Relaxed structures: BaSrZr2O6

Hydrostatic pressure was applied to BaSrZr2O6. The atoms and the lattice relaxed at each pressure.

BaSrZr2O6 (Fm-3m), unstable to distortion according to a learned potential, relaxed in TPSS (VASP):
{"group": "Fm-3m", "cell": {"a": 8.378}, "sites": [["Ba", "4b", 0, 0, 0.5], ["O", "24d", 0, 0.25, 0.25], ["Sr", "4a", 0, 0, 0], ["Zr", "8c", 0.25, 0.25, 0.25]]}

BaSrZr2O6 (Fm-3m), at 4 GPa, relaxed in PBEsol (Quantum ESPRESSO):
{"group": "Fm-3m", "cell": {"a": 8.253}, "sites": [["Ba", "4b", 0, 0, 0.5], ["O", "24d", 0, 0.25, 0.25], ["Sr", "4a", 0, 0, 0], ["Zr", "8c", 0.25, 0.25, 0.25]]}

BaSrZr2O6 (Fm-3m), at 4 GPa, relaxed in PBE (VASP):
{"group": "Fm-3m", "cell": {"a": 8.333}, "sites": [["Ba", "4b", 0, 0, 0.5], ["O", "24d", 0, 0.25, 0.25], ["Sr", "4a", 0, 0, 0], ["Zr", "8c", 0.25, 0.25, 0.25]]}

BaSrZr2O6 (Fm-3m), at 8 GPa, relaxed in PBEsol (Quantum ESPRESSO):
{"group": "Fm-3m", "cell": {"a": 8.195}, "sites": [["Ba", "4b", 0, 0, 0.5], ["O", "24d", 0, 0.25, 0.25], ["Sr", "4a", 0, 0, 0], ["Zr", "8c", 0.25, 0.25, 0.25]]}

BaSrZr2O6 (Fm-3m), at 8 GPa, relaxed in PBE (VASP):
{"group": "Fm-3m", "cell": {"a": 8.271}, "sites": [["Ba", "4b", 0, 0, 0.5], ["O", "24d", 0, 0.25, 0.25], ["Sr", "4a", 0, 0, 0], ["Zr", "8c", 0.25, 0.25, 0.25]]}

BaSrZr2O6 (Fm-3m), at 16 GPa, relaxed in PBEsol (Quantum ESPRESSO):
{"group": "Fm-3m", "cell": {"a": 8.094}, "sites": [["Ba", "4b", 0, 0, 0.5], ["O", "24d", 0, 0.25, 0.25], ["Sr", "4a", 0, 0, 0], ["Zr", "8c", 0.25, 0.25, 0.25]]}

BaSrZr2O6 (Fm-3m), at 16 GPa, relaxed in PBE (VASP):
{"group": "Fm-3m", "cell": {"a": 8.162}, "sites": [["Ba", "4b", 0, 0, 0.5], ["O", "24d", 0, 0.25, 0.25], ["Sr", "4a", 0, 0, 0], ["Zr", "8c", 0.25, 0.25, 0.25]]}

BaSrZr2O6 (Fm-3m), at 16 GPa, relaxed in TPSS (VASP):
{"group": "Fm-3m", "cell": {"a": 8.146}, "sites": [["Ba", "4b", 0, 0, 0.5], ["O", "24d", 0, 0.25, 0.25], ["Sr", "4a", 0, 0, 0], ["Zr", "8c", 0.25, 0.25, 0.25]]}
